Relaxed structures: Ni2Al5

One point defect at a time was put into Ni2Al5: Al vacancy (next to 6 Al and 6 Ni); Al-on-Ni antisite (12-fold site); N interstitial. The perfect cell has 28 atoms. Its lattice was held, and the atoms relaxed.

A neutral Al vacancy (next to 6 Al and 6 Ni) in Ni2Al5 (P63/mmc), 28-atom cell, relaxed in r2SCAN (VASP):
{"group": "P-3m1", "cell": {"a": 7.774, "c": 7.403}, "sites": [["Al", "1b", 0, 0, 0.5], ["Al", "6i", 0.0569, 0.5284, 0.7593], ["Al", "6i", 0.1817, 0.3634, 0.0653], ["Al", "6i", 0.1963, 0.3925, 0.4403], ["Ni", "2d", "1/3", "2/3", 0.24], ["Ni", "6i", 0.1308, 0.2617, 0.7453]]}

A neutral Al vacancy (next to 6 Al and 6 Ni) in Ni2Al5 (P63/mmc), 28-atom cell, relaxed in PBEsol (Quantum ESPRESSO):
{"group": "P-3m1", "cell": {"a": 7.774, "c": 7.412}, "sites": [["Al", "1b", 0, 0, 0.5], ["Al", "6i", 0.0608, 0.5304, 0.7598], ["Al", "6i", 0.1812, 0.3624, 0.0658], ["Al", "6i", 0.1971, 0.3941, 0.4412], ["Ni", "2d", "1/3", "2/3", 0.2391], ["Ni", "6i", 0.1302, 0.2603, 0.7451]]}

A neutral Al-on-Ni antisite (12-fold site) in Ni2Al5 (P63/mmc), 28-atom cell, relaxed in r2SCAN (VASP):
{"group": "Amm2", "cell": {"a": 7.403, "b": 7.774, "c": 13.465}, "sites": [["Al", "2a", 0, 0, 0.5321], ["Al", "2a", 0, 0, 0.8943], ["Al", "2b", 0.5, 0, 0.4737], ["Al", "4c", 0.189, 0, 0.1916], ["Al", "4c", 0.282, 0, 0.0031], ["Al", "4c", 0.3088, 0, 0.8037], ["Al", "4d", 0, 0.2065, 0.7318], ["Al", "4e", 0.5, 0.2083, 0.2632], ["Al", "8f", 0.1964, 0.2001, 0.4025], ["Al", "8f", 0.3059, 0.2051, 0.5979], ["Ni", "2a", 0, 0, 0.3308], ["Ni", "2b", 0.5, 0, 0.1368], ["Ni", "2b", 0.5, 0, 0.6671], ["Ni", "4d", 0, 0.1841, 0.0567], ["Ni", "4e", 0.5, 0.2025, 0.9316]]}

A neutral Al-on-Ni antisite (12-fold site) in Ni2Al5 (P63/mmc), 28-atom cell, relaxed in PBEsol (Quantum ESPRESSO):
{"group": "Amm2", "cell": {"a": 7.412, "b": 7.774, "c": 13.466}, "sites": [["Al", "2a", 0, 0, 0.4728], ["Al", "2b", 0.5, 0, 0.5332], ["Al", "2b", 0.5, 0, 0.8953], ["Al", "4c", 0.1927, 0, 0.8031], ["Al", "4c", 0.2171, 0, 0.0032], ["Al", "4c", 0.3104, 0, 0.1918], ["Al", "4d", 0, 0.2064, 0.2639], ["Al", "4e", 0.5, 0.2053, 0.7313], ["Al", "8f", 0.1951, 0.2044, 0.5982], ["Al", "8f", 0.3027, 0.199, 0.4023], ["Ni", "2a", 0, 0, 0.1366], ["Ni", "2a", 0, 0, 0.667], ["Ni", "2b", 0.5, 0, 0.3305], ["Ni", "4d", 0, 0.2021, 0.9317], ["Ni", "4e", 0.5, 0.1837, 0.0563]]}

A neutral N interstitial in Ni2Al5 (P63/mmc), 28-atom cell, relaxed in r2SCAN (VASP):
{"group": "C2/m", "cell": {"a": 13.465, "b": 7.774, "c": 7.403, "beta": 90.0}, "sites": [["Al", "2a", 0, 0, 0], ["Al", "2c", 0, 0, 0.5], ["Al", "4i", 0.0318, 0.5, 0.7569], ["Al", "4i", 0.1925, 0, 0.9457], ["Al", "4i", 0.1953, 0, 0.5554], ["Al", "8j", 0.0961, 0.2898, 0.0639], ["Al", "8j", 0.0965, 0.2973, 0.4438], ["Al", "8j", 0.235, 0.2939, 0.7479], ["N", "2d", 0, 0.5, 0.5], ["Ni", "4i", 0.1289, 0, 0.2515], ["Ni", "4i", 0.1719, 0.5, 0.2421], ["Ni", "8j", 0.0656, 0.1849, 0.7548]]}

A neutral N interstitial in Ni2Al5 (P63/mmc), 28-atom cell, relaxed in PBEsol (Quantum ESPRESSO):
{"group": "C2/m", "cell": {"a": 13.466, "b": 7.774, "c": 7.412, "beta": 90.0}, "sites": [["Al", "2b", 0, 0.5, 0], ["Al", "2d", 0, 0.5, 0.5], ["Al", "4i", 0.0345, 0, 0.2426], ["Al", "4i", 0.1928, 0.5, 0.0535], ["Al", "4i", 0.1956, 0.5, 0.4448], ["Al", "8j", 0.0961, 0.2099, 0.9359], ["Al", "8j", 0.0971, 0.2025, 0.5557], ["Al", "8j", 0.234, 0.2033, 0.2514], ["N", "2c", 0, 0, 0.5], ["Ni", "4i", 0.1285, 0.5, 0.7481], ["Ni", "4i", 0.1721, 0, 0.7575], ["Ni", "8j", 0.0656, 0.3157, 0.2449]]}
